Relaxed structures: Ge3C

In Ge3C, a fraction x of the Ge atoms was replaced by Si. Every composition used one cell of 8 atoms with 6 of these sites, and the atoms and the lattice relaxed.

Si2GeC (P-4m2), relaxed in PBEsol (GPAW):
{"group": "P-4m2", "cell": {"a": 3.435, "c": 5.099}, "sites": [["C", "1c", 0.5, 0.5, 0.5], ["Ge", "1a", 0, 0, 0], ["Si", "2g", 0, 0.5, 0.6944]]}

Si5GeC2 (I-42m), relaxed in PBEsol (GPAW):
{"group": "I-42m", "cell": {"a": 4.838, "c": 10.123}, "sites": [["C", "4d", 0, 0.5, 0.25], ["Ge", "2b", 0, 0, 0.5], ["Si", "2a", 0, 0, 0], ["Si", "8i", 0.2461, 0.2461, 0.1516]]}
